Monoclinic Sc3InGa2N6 from first principles

This crystal was derived from ScAlN2 (P4/mmm; itself made from AlN by substitution) by replacing Al by Ga, then replacing 33.3% of the Ga by In in an ordered pattern.

How was it computed?
PBE: plane-wave DFT (Quantum ESPRESSO), gave the structure
mBJ: DFT with a model potential (VASP), at the PBE geometry
MACE-MPA-0+D3(BJ): machine-learned potential, relaxed for itself

Computing times, on virtual CPUs of a shared server
Method | k-points | One run
PBE (Quantum ESPRESSO) | 6×6×4 | 2.8 min on 6 CPUs
mBJ (VASP) | 6×6×4 | not given
MACE-MPA-0+D3(BJ) | n/a | under 1 s on 1 CPU
One run is the wall time to compute the 12-atom cell from scratch, at fixed geometry with those k-points, plus any analysis of its bands, orbitals and charges, which differs between methods.

A machine-learned potential finds that this structure, once disturbed, distorts and gains at least 9 meV per atom.

Where are the atoms?
The crystal is monoclinic (C2/m). Its primitive cell in extended XYZ format, in Å:
12
Lattice="-3.1648 3.1648 0 0.0029 -3.1619 4.505 3.1621 3.1621 4.5071" pbc="T T T"
N 0.003 3.168 8.926
N -0.002 -0.002 4.591
N -0.001 3.164 4.506
N -1.519 1.646 6.763
N 1.52 1.52 6.755
N -1.582 1.583 2.253
In 0.001 0.001 2.253
Ga 0.041 0.041 6.742
Ga -0.04 3.125 6.776
Sc -1.569 1.595 4.518
Sc 1.582 1.582 4.506
Sc 1.568 4.733 4.495

Sc has 6 N at 2.22 to 2.27 Å; In has 6 N at 2.24 to 2.34 Å; Ga has 6 N at 2.09 to 2.29 Å.

What does the calculation predict?
Band gap (eV): PBE gives 0.03, mBJ gives 1.54
Formation energy (eV/atom): PBE gives −0.827, MACE-MPA-0+D3(BJ) gives −1.032
Volume per atom (Å³): PBE gives 11.27, MACE-MPA-0+D3(BJ) gives 11.00
Bulk modulus (GPa): MACE-MPA-0+D3(BJ) gives 201

What is known of its stability?
At 0 K, MACE-MPA-0+D3(BJ) finds it unstable, with imaginary vibration at the zone centre (down to 135i cm⁻¹).